Relaxed structures: Y6ScInN8

Biaxial strain was applied to Y6ScInN8 in the (001) plane. Positive strain is tensile. Indices refer to the conventional cell of the ordered crystal (P2/m). On the hexagonal axes of the simpler crystal in which Sc and In aren't told apart, (001) is of the type {0001}. The atoms and the rest of the lattice relaxed, so that the only stress is the imposed one.

Y6ScInN8 (P2/m), relaxed in PBE (Quantum ESPRESSO):
{"group": "P2/m", "cell": {"a": 5.947, "b": 3.424, "c": 11.26, "beta": 99.82}, "sites": [["In", "1a", 0, 0, 0], ["N", "2m", 0.126, 0, 0.371], ["N", "2m", 0.3868, 0, 0.1185], ["N", "2n", 0.1332, 0.5, 0.8809], ["N", "2n", 0.3752, 0.5, 0.6275], ["Sc", "1e", 0.5, 0.5, 0], ["Y", "1f", 0, 0.5, 0.5], ["Y", "1g", 0.5, 0, 0.5], ["Y", "2m", 0.2504, 0, 0.7566], ["Y", "2n", 0.2497, 0.5, 0.2425]]}

Y6ScInN8 (P2/m), -0.5% biaxial strain in the (001) plane, relaxed in PBE (Quantum ESPRESSO):
{"group": "P2/m", "cell": {"a": 5.917, "b": 3.407, "c": 11.286, "beta": 99.76}, "sites": [["In", "1a", 0, 0, 0], ["N", "2m", 0.126, 0, 0.371], ["N", "2m", 0.3865, 0, 0.1184], ["N", "2n", 0.1332, 0.5, 0.8809], ["N", "2n", 0.3753, 0.5, 0.6275], ["Sc", "1e", 0.5, 0.5, 0], ["Y", "1f", 0, 0.5, 0.5], ["Y", "1g", 0.5, 0, 0.5], ["Y", "2m", 0.2505, 0, 0.7565], ["Y", "2n", 0.2497, 0.5, 0.2426]]}

Y6ScInN8 (P2/m), +0.5% biaxial strain in the (001) plane, relaxed in PBE (Quantum ESPRESSO):
{"group": "P2/m", "cell": {"a": 5.977, "b": 3.442, "c": 11.235, "beta": 99.88}, "sites": [["In", "1a", 0, 0, 0], ["N", "2m", 0.126, 0, 0.3709], ["N", "2m", 0.387, 0, 0.1187], ["N", "2n", 0.1332, 0.5, 0.8809], ["N", "2n", 0.3752, 0.5, 0.6275], ["Sc", "1e", 0.5, 0.5, 0], ["Y", "1f", 0, 0.5, 0.5], ["Y", "1g", 0.5, 0, 0.5], ["Y", "2m", 0.2504, 0, 0.7566], ["Y", "2n", 0.2497, 0.5, 0.2425]]}

Y6ScInN8 (P2/m), +1% biaxial strain in the (001) plane, relaxed in PBE (Quantum ESPRESSO):
{"group": "P2/m", "cell": {"a": 6.007, "b": 3.459, "c": 11.209, "beta": 99.94}, "sites": [["In", "1a", 0, 0, 0], ["N", "2m", 0.126, 0, 0.3709], ["N", "2m", 0.3872, 0, 0.1188], ["N", "2n", 0.1333, 0.5, 0.8809], ["N", "2n", 0.3751, 0.5, 0.6275], ["Sc", "1e", 0.5, 0.5, 0], ["Y", "1f", 0, 0.5, 0.5], ["Y", "1g", 0.5, 0, 0.5], ["Y", "2m", 0.2504, 0, 0.7566], ["Y", "2n", 0.2497, 0.5, 0.2424]]}

Y6ScInN8 (P2/m), +1% biaxial strain in the (001) plane, other dimensions held, relaxed in PBE (Quantum ESPRESSO):
{"group": "P2/m", "cell": {"a": 6.007, "b": 3.459, "c": 11.264, "beta": 99.92}, "sites": [["In", "1a", 0, 0, 0], ["N", "2m", 0.126, 0, 0.371], ["N", "2m", 0.3872, 0, 0.1189], ["N", "2n", 0.1333, 0.5, 0.8808], ["N", "2n", 0.3751, 0.5, 0.6274], ["Sc", "1e", 0.5, 0.5, 0], ["Y", "1f", 0, 0.5, 0.5], ["Y", "1g", 0.5, 0, 0.5], ["Y", "2m", 0.2504, 0, 0.7566], ["Y", "2n", 0.2498, 0.5, 0.2426]]}
